MoMnNi2 (P4/mmm)

This crystal was derived from MoFePd2 (P4/mmm; itself made from NiMn by substitution) by replacing Pd by Ni, then replacing Fe by Mn.

How was it computed?
VASP relaxed the cell in PBE, with PBE PAW potentials (Mn_pv, Ni, Mo_sv), a 500 eV cutoff, Gaussian smearing of 0.1 eV. That geometry also served for r2SCAN (Quantum ESPRESSO). A copy was also relaxed with the machine-learned potential SevenNet-0.

Computing times, on virtual CPUs of a shared server
Method | k-points | One run
PBE (VASP) | 13×13×5 | not given
r2SCAN (Quantum ESPRESSO) | 13×13×5 | 7.6 min on 8 CPUs
SevenNet-0 | n/a | under 1 s on 1 CPU
One run is the wall time to compute the 4-atom cell from scratch, at fixed geometry with those k-points, plus any analysis of its bands, orbitals and charges, which differs between methods.

The formation energy's elemental references include antiferromagnetic fcc Mn. The density of states is a broadened average over interpolated bands, and can be 20% or more from the value at the Fermi level itself. Bulk MoMnNi2 was computed with parallel spins. At its relaxed geometry under PBE, the lower of two antiparallel starts ends about 95 meV per magnetic atom lower, so the moment, gap and stability given are not the ground state's.

Where are the atoms?
The crystal is tetragonal, P4/mmm (No. 123), with a = 2.630 Å, c = 7.322 Å. Its sites are Mn 1b (0, 0, 1/2); Mo 1a (0, 0, 0); Ni 2h (1/2, 1/2, 0.261).

What does the calculation predict?
Property | PBE | SevenNet-0 | r2SCAN
Formation energy (eV/atom) | 0.000 | −0.064 | n/a
Spin moment per atom (μB) | 1.00 | n/a | 1.21
Volume per atom (Å³) | 12.66 | 12.71 | n/a
Bulk modulus (GPa) | n/a | 142 | n/a
Density of states at E_F (states/eV per atom) | 0.86 | n/a | 0.68
Highest phonon at Γ (cm⁻¹) | 254 | 229 | n/a

It has no band gap in PBE, and the states at the Fermi level are mainly Ni d, Mn d and Mo d. All-electron PBEsol in the program Elk has no result, as it failed a test of convergence.

What is known of its stability?
At 0 K, PBE finds no imaginary vibration at the zone centre, though SevenNet-0 finds it unstable, with imaginary vibration in a supercell of 64 atoms (down to 57i cm⁻¹).